Computed properties of Cd4SO3 (P63mc)

This crystal was built from CdS (P63mc) by replacing 75% of the S by O in an ordered pattern.

The geometry is from PBEsol (VASP, 520 eV cutoff) under symmetry constraints. Single-point runs followed with the hybrid HSE06 (VASP). Values from the machine-learned potential PET-MAD-S 1.6 follow a separate relaxation.

Computing times, on virtual CPUs of a shared AMD EPYC server
Method | k-points | One run
PBEsol (VASP) | 4×4×4 | 3 min on 2 CPUs
HSE06 (VASP) | 2×2×2 | 8.7 min on 4 CPUs
B3LYP (VASP) | 2×2×2 | 7.1 min on 4 CPUs
PET-MAD-S 1.6 | n/a | under 1 s on 1 CPU
One run is the wall time to compute the 16-atom cell from scratch, at fixed geometry with those k-points, plus any analysis of its bands, orbitals and charges, which differs between methods.

The formation energy's elemental references include the S8 molecule.

The crystal is hexagonal (P63mc). Its primitive cell in POSCAR format:
Cd4SO3
1.0
0 0 6.0084
7.4606 0 0
-3.7303 6.4611 0
O S Cd
6 2 8
Direct
0.3795 0.1635 0.3269
0.3795 0.1635 0.8365
0.3795 0.6731 0.8365
0.8795 0.3269 0.1635
0.8795 0.8365 0.1635
0.8795 0.8365 0.6731
0.3707 0.6667 0.3333
0.8707 0.3333 0.6667
0.0142 0.1532 0.3065
0.0142 0.1532 0.8468
0.9483 0.6667 0.3333
0.0142 0.6935 0.8468
0.5142 0.3065 0.1532
0.4483 0.3333 0.6667
0.5142 0.8468 0.1532
0.5142 0.8468 0.6935

At 0 K, PBEsol finds no imaginary vibration at the zone centre. Its PBEsol energy of mixing from CdS and CdO in the P63mc structure is +23 meV/atom.

Property | Method and value
Band gap (eV) | PBEsol gives 0.00, HSE06 gives 1.30
Formation energy (eV/atom) | PBEsol gives −0.900
Volume per atom (Å³) | PBEsol gives 18.10, PET-MAD-S 1.6 gives 18.12
Bulk modulus (GPa) | PET-MAD-S 1.6 gives 92
Shear modulus (GPa) | PET-MAD-S 1.6 gives 13
Debye temperature from elasticity (K) | PET-MAD-S 1.6 gives 186

It has no band gap in PBEsol.